Orthorhombic Cs4Ba3SrAs2Sb2 from first principles

This crystal was modelled from Cs2Sr2AsSb (P4mm) by replacing 75% of the Sr by Ba in an ordered pattern.

Method
The geometry is from r2SCAN (500 eV cutoff) under symmetry constraints. Single-point runs followed with the hybrid HSE06. Values from PBEsol follow a separate relaxation.

Computing times, on virtual CPUs of a shared Intel Xeon server
Method | k-points | One run
r2SCAN | 4×4×4 | 3.4 min on 2 CPUs
PBEsol | 4×4×4 | 3.9 min on 1 CPU
HSE06 | 2×2×2 | 97 s on 2 CPUs
One run is the wall time to compute the 12-atom cell from scratch, at fixed geometry with those k-points, plus any analysis of its bands, orbitals and charges, which differs between methods.

Spin-orbit coupling is left out of the properties listed below, though the crystal holds Sb.

Properties
Property | r2SCAN | HSE06 | PBEsol
Band gap (eV) | 1.30 | 1.47 | 0.90
Formation energy (eV/atom) | −0.974 | n/a | −0.774
Volume per atom (Å³) | 48.49 | n/a | 45.96
Harmonic-mean electron mass (m_e) | 0.282 | n/a | n/a
Mean electronic permittivity | 5.77 | n/a | n/a

Stability
At 0 K, r2SCAN finds a vibration that is very soft or unstable. Its r2SCAN energy of mixing from Cs2Sr2AsSb and Cs2Ba2AsSb in the P4mm structure is +3 meV/atom.

Structure
The crystal is orthorhombic (Fmm2). Its primitive cell in extended XYZ format, in Å:
12
Lattice="-5.7928 5.8097 0 -5.7928 -5.8097 0 5.7928 0 8.6442" pbc="T T T"
As -3.02 -2.905 7.048
As -2.772 2.905 7.048
Ba 2.896 0 5.547
Ba -2.896 0 5.547
Ba 0 -2.905 5.593
Sr 0 2.905 5.473
Sb 0 0.04 3.7
Sb -5.793 -0.04 3.7
Cs -5.793 5.571 0.003
Cs -5.793 0.239 0.003
Cs -3.004 -2.905 2.119
Cs -2.789 2.905 2.119

Ba has 2 As at 3.27 to 3.35 and 2 Sb at 3.44 to 3.50 Å; Sr has 2 As at 3.19 and 2 Sb at 3.37 Å.